Crystal record: Fe5PtNi4 (Pmmm)

The starting structure is that of NiFe (P4/mmm), with 1/5 of the Ni replaced by Pt in one ordered arrangement.

How was it computed?
The geometry is from PBE (420 eV cutoff) under symmetry constraints. Single-point runs followed with r2SCAN. Values from the machine-learned potential MACE-MPA-0 follow a separate relaxation.

Computing times, on virtual CPUs of a shared Intel Xeon (Granite Rapids) server
Method | k-points | One run
PBE | 13×9×3 | 50 s on 12 CPUs
r2SCAN | 13×9×3 | 1.8 min on 6 CPUs
MACE-MPA-0 | n/a | under 1 s on 1 CPU
One run is the wall time to compute the 10-atom cell from scratch, at fixed geometry with those k-points, plus any analysis of its bands, orbitals and charges, which differs between methods.

The density of states is a broadened average over interpolated bands, and can be 20% or more from the value at the Fermi level itself. Bulk Fe5PtNi4 was computed with parallel spins. At its relaxed geometry under PBE, the lower of two antiparallel starts ends within 15 meV per magnetic atom, so the true order is left open.

Where are the atoms?
The crystal is orthorhombic (Pmmm). Its primitive cell in POSCAR format:
Fe5PtNi4
1.0
2.5809 0 0
0 3.6029 0
0 0 12.8191
Fe Ni Pt
5 4 1
Direct
0 0 0
0 0 0.195
0 0 0.3878
0 0 0.6122
0 0 0.805
0.5 0.5 0.0976
0.5 0.5 0.292
0.5 0.5 0.708
0.5 0.5 0.9024
0.5 0.5 0.5

What does the calculation predict?
Property | Method and value
Formation energy (eV/atom) | PBE gives −0.087, MACE-MPA-0 gives −0.078
Spin moment per atom (μB) | PBE gives 1.63, r2SCAN gives 1.78
Volume per atom (Å³) | PBE gives 11.92, MACE-MPA-0 gives 12.00
Bulk modulus (GPa) | PBE gives 190, MACE-MPA-0 gives 184
Density of states at E_F (states/eV per atom) | PBE gives 0.62, r2SCAN gives 0.62
Shear modulus (GPa) | PBE gives 87, MACE-MPA-0 gives 83

It has no band gap in PBE, and the states at the Fermi level are mainly Fe d and Ni d. The force field EAM disagrees on the shear modulus, giving 49 GPa.

What is known of its stability?
At 0 K, PBE finds no imaginary vibration at the zone centre.